Relaxed structures: CaCuO2

One point defect at a time was put into CaCuO2: O vacancy; Cu vacancy. The perfect cell has 32 atoms. Its lattice was held, and the atoms relaxed.

A neutral O vacancy in CaCuO2 (P4/mmm), 32-atom cell, relaxed in PBEsol (Quantum ESPRESSO):
{"group": "Immm", "cell": {"a": 7.642, "b": 7.642, "c": 12.568}, "sites": [["Ca", "8m", 0.2371, 0, 0.3702], ["Ca", "8m", 0.2472, 0, 0.124], ["Cu", "4g", 0, 0.2578, 0], ["Cu", "4h", 0, 0.247, 0.5], ["Cu", "8l", 0, 0.2519, 0.2452], ["O", "2a", 0, 0, 0], ["O", "2b", 0, 0.5, 0.5], ["O", "2c", 0, 0, 0.5], ["O", "4i", 0, 0, 0.2479], ["O", "4j", 0, 0.5, 0.2399], ["O", "8k", 0.25, 0.25, 0.25], ["O", "8n", 0.2424, 0.2656, 0]]}
